Relaxed structures: Ba2HfO4

In Ba2HfO4, every Hf atom was replaced by Ti or Zr. Each began in the structure of Ba2HfO4, and the atoms and the lattice relaxed within its symmetry.

Ba2TiO4 (I4/mmm), relaxed in PBEsol (GPAW):
{"group": "I4/mmm", "cell": {"a": 3.993, "c": 13.262}, "sites": [["Ba", "4e", 0, 0, 0.3555], ["O", "4c", 0, 0.5, 0], ["O", "4e", 0, 0, 0.149], ["Ti", "2a", 0, 0, 0]]}

Ba2TiO4 (I4/mmm), held on the lattice of Ba2HfO4, relaxed in PBEsol (GPAW):
{"group": "I4/mmm", "cell": {"a": 4.157, "c": 13.404}, "sites": [["Ba", "4e", 0, 0, 0.3595], ["O", "4c", 0, 0.5, 0], ["O", "4e", 0, 0, 0.1458], ["Ti", "2a", 0, 0, 0]]}
